Monoclinic SnGeBi4Se8 from first principles

The starting structure is that of GeSb2Te4 (R3m), with Te replaced by Se and half of the Ge replaced by Sn and Sb replaced by Bi in one ordered arrangement.

The geometry is from PBE+D3(BJ) (GPAW, 550 eV cutoff) under symmetry constraints. Values from the machine-learned potential PET-OMAD-S+D3(BJ) follow a separate relaxation.

Computing times, on virtual CPUs of a shared server
Method | k-points | One run
PBE+D3(BJ) (GPAW) | 6×4×6 | 6.7 min on 8 CPUs
r2SCAN+D3(BJ) (VASP) | 6×4×6 | not given
PET-OMAD-S+D3(BJ) | n/a | under 1 s on 1 CPU
One run is the wall time to compute the 14-atom cell from scratch, at fixed geometry with those k-points, plus any analysis of its bands, orbitals and charges, which differs between methods.

Spin-orbit coupling is left out of the properties listed below, though the crystal holds Bi.

The crystal is monoclinic (Cm). Its primitive cell in POSCAR format:
SnGeBi4Se8
1.0
0 4.113 0
-0.6352 0 7.0987
13.0817 -2.0565 -0.0214
Ge Se Sn Bi
1 8 1 4
Direct
0.3493 0.7806 0.6986
0.2983 0.4459 0.5966
0.2054 0.0683 0.4108
0.0685 0.3567 0.1371
0.4346 0.1443 0.8691
0.7999 0.9205 0.5999
0.7051 0.5684 0.4101
0.5687 0.8559 0.1374
0.9341 0.646 0.8682
0.852 0.2849 0.704
0.6452 0.215 0.2904
0.4968 0.5001 0.9936
0.1449 0.7146 0.2898
0.9971 0.9988 0.9942

Sn has 6 Se at 2.80 to 3.21 Å; Ge has 6 Se at 2.63 to 3.26 Å; Bi has 6 Se at 2.84 to 3.11 Å.

Band gap (eV): PBE+D3(BJ) gives 0.13
Formation energy (eV/atom): PBE+D3(BJ) gives −0.367, PET-OMAD-S+D3(BJ) gives −0.357
Volume per atom (Å³): PBE+D3(BJ) gives 27.28, PET-OMAD-S+D3(BJ) gives 25.78
Bulk modulus (GPa): PET-OMAD-S+D3(BJ) gives 41

The PBE+D3(BJ) gap is so narrow that the bands may be crossed or inverted.

At 0 K, PET-OMAD-S+D3(BJ) finds no imaginary vibration in a supercell of 56 atoms.